Relaxed structures: Te2GeO6

The amount of F in Te2GeO6 was varied, by putting it in place of one O atom (site 1 of 3) in cells of 36 and 18 atoms. In each cell the atoms and the lattice relaxed.

F substituting for O (site 1 of 3) in Te2GeO6 (P21/c), 4.17% F, spin-polarized, relaxed in PBEsol:
36
Lattice="5.2296 -7.1005 -0.0644 -5.2617 -7.1265 -0.0849 5.0482 -0.0665 -7.2748" pbc="T T T"
Ge 2.399 -10.745 -7.378
O 6.085 -4.677 -7.317
O 3.973 -2.649 -7.277
O 3.366 -12.273 -6.794
O 3.403 -5.232 -6.837
Te 4.961 -11.835 -5.856
Te 4.916 -4.774 -5.792
O 2.171 -10.181 -5.574
O 5.386 -6.6 -5.489
O 0.207 -6.547 -5.474
F 2.1 -3.439 -5.545
Te 2.583 -8.342 -5.278
Te 7.835 -7.948 -5.302
O -1.106 -8.571 -4.39
O 4.165 -8.68 -4.289
O 1.471 -8.229 -3.712
O 6.742 -8.108 -3.704
Ge -0.083 -7.129 -3.698
Ge 5.126 -7.133 -3.686
O 3.558 -6.072 -3.69
O -1.631 -6.007 -3.66
O 0.889 -5.611 -3.073
O 6.094 -5.583 -3.111
Te -2.816 -5.979 -2.153
Te 2.47 -5.954 -2.104
O 2.799 -11.22 -1.953
O -0.356 -7.72 -1.928
O 4.859 -7.71 -1.903
O 2.866 -4.111 -1.823
Te 0.069 -9.558 -1.662
Te 0.052 -2.45 -1.573
O 1.616 -9.178 -0.621
O 1.62 -2.038 -0.597
O 0.967 -11.743 -0.199
Ge 2.58 -10.732 -0.162
O -1.065 -9.638 -0.105

F substituting for O (site 1 of 3) in Te2GeO6 (P21/c), 8.33% F, spin-polarized, relaxed in PBEsol (doubtful):
18
Lattice="5.2428 0.046 0.0359 0.0602 7.3105 0.2086 0.2347 0.2261 7.3051" pbc="T T T"
O 3.63 2.049 0.59
Te 5.169 2.558 1.586
F 2.285 3.864 1.849
O 0.451 0.719 1.932
Te 2.902 6.53 2.337
O 4.473 6.052 3.291
Ge 0.156 0.195 3.73
O 3.849 1.332 3.772
O 1.8 6.465 3.923
O 1.12 1.725 4.332
Te 2.708 1.432 5.314
O 3.086 3.293 5.546
O 5.167 6.914 5.733
Te 0.326 5.012 5.866
O 1.878 5.347 6.903
O 1.265 2.758 7.277
Ge 2.855 3.802 7.348
O 4.423 4.859 7.453
